LaCdPSe (R-3m)

This crystal was built from LaZnPS (R-3m) by replacing Zn by Cd, then replacing S by Se.

Method
r2SCAN: meta-GGA DFT (VASP), gave the structure
HSE06: hybrid DFT (VASP), at the r2SCAN geometry
PBEsol: plane-wave DFT (VASP), relaxed for itself

Computing times, on virtual CPUs of a shared Intel Xeon server
Method | k-points | One run
r2SCAN (VASP) | 6×6×6 | 2.2 min on 6 CPUs
PBEsol (VASP) | 6×6×6 | 5.7 min on 1 CPU
mBJ (VASP) | 6×6×6 | 6.4 min on 2 CPUs
TASK (VASP) | 6×6×6 | 9.2 min on 1 CPU
r2SCANh (VASP) | 4×4×4 | 11 min on 16 CPUs
HSE06 (VASP) | 4×4×4 | 8.9 min on 16 CPUs
One run is the wall time to compute the 8-atom cell from scratch, at fixed geometry with those k-points, plus any analysis of its bands, orbitals and charges, which differs between methods.

A machine-learned potential finds that this structure, once disturbed, distorts and gains at least 14 meV per atom. Relaxed with PBEsol (Quantum ESPRESSO) in place of PBEsol (VASP), this cell has proportions that differ by 12%, so its geometry is uncertain. The formation energy's elemental references include orthorhombic P.

Structure
data_LaCdPSe
_symmetry_space_group_name_H-M 'R-3m'
_symmetry_Int_Tables_number 166
_cell_length_a 4.423
_cell_length_b 4.423
_cell_length_c 39.763
_cell_angle_alpha 90
_cell_angle_beta 90
_cell_angle_gamma 120
loop_
_atom_site_label
_atom_site_fract_x
_atom_site_fract_y
_atom_site_fract_z
P1 0 0 0.378
Se1 0 0 0.2064
Cd1 0 0 0.3083
La1 0 0 0.0936

La has 3 P at 3.21 and 3 Se at 2.88 Å; Cd has 4 P at 2.67 to 2.77 Å.

Properties
Property | r2SCAN | HSE06 | PBEsol
Band gap (eV) | 1.10 | 1.46 | 0.58
Formation energy (eV/atom) | −1.267 | n/a | −1.043
Volume per atom (Å³) | 28.07 | n/a | 26.22
Bulk modulus (GPa) | 28 | n/a | 26
Shear modulus (GPa) | 14 | n/a | 13

In r2SCAN the valence edge is mainly P p and Se p; the conduction edge is mainly Cd s and P s. In Quantum ESPRESSO, PBEsol gives a band gap of 0.30 eV (while in VASP it gives 0.58 eV) and a volume per atom of 25.25 Å³ (while in VASP it gives 26.22 Å³). The machine-learned potential SevenNet-0 has no result, as it relaxes the crystal to another structure.

Stability
At 0 K, PBEsol finds no imaginary vibration at the zone centre.